Computed properties of LaCeNiO4 (I4mm)

The starting structure is that of La2NiO4 (I4/mmm), with 1/2 of the La replaced by Ce in one ordered arrangement.

How was it computed?
Structure relaxed by PBE in the program VASP. Relaxed separately: the machine-learned potential PET-OMat-S.

Computing times, on virtual CPUs of a shared server
Method | k-points | One run
PBE (VASP) | 11×11×11 | 6.6 min on 16 CPUs
PET-OMat-S | n/a | under 1 s on 1 CPU
One run is the wall time to compute the 7-atom cell from scratch, at fixed geometry with those k-points, plus any analysis of its bands, orbitals and charges, which differs between methods.

A machine-learned potential finds that this structure, once disturbed, distorts and gains at least 19 meV per atom. The last PBE run on this cell left a force of 0.07 eV/Å, so it isn't at rest in the electronic state that this run found. The density of states is a broadened average over interpolated bands, and can be 20% or more from the value at the Fermi level itself. The orbitals' densities at the program's own Fermi level add up to more than the PBE density of states. Two such values in three are over 10% too low, and some by half. The properties listed below are for a state with hardly any moment. A further run found that under PBE a magnetic state lies lower, so the missing moment comes from the set-up and isn't that functional's prediction. PBE often misses the gap of magnetic compounds like this one. The spins were started parallel, and another order may lie lower.

Where are the atoms?
The crystal is tetragonal (I4mm). Its primitive cell in fractional coordinates:
a, b, c = 3.745, 3.745, 7.078 Å; α, β, γ = 105.34°, 74.66°, 90°
O 0.194 0.806 0.6121
O 0.814 0.186 0.372
O 0.9964 0.5036 0.0072
O 0.4964 0.0036 0.0072
Ni 0.9968 0.0032 0.0065
La 0.6393 0.3607 0.7214
Ce 0.3631 0.6369 0.2737

What does the calculation predict?
Method | Formation energy (eV/atom) | Volume per atom (Å³) | Bulk modulus (GPa) | Density of states at E_F (states/eV per atom)
PBE | −2.573 | 13.15 | n/a | 0.92
PET-OMat-S | n/a | 13.56 | 141 | n/a

It has no band gap in PBE, and the states at the Fermi level are mainly Ce f. In GPAW, PBE gives a density of states at E_F of 0.77 states/eV per atom. With 14×14×14 k-points in place of 11×11×11, PBE gives a density of states at E_F of 0.76 states/eV per atom.

What is known of its stability?
At 0 K, PET-OMat-S finds it unstable, with imaginary vibration in a supercell of 56 atoms (down to 126i cm⁻¹).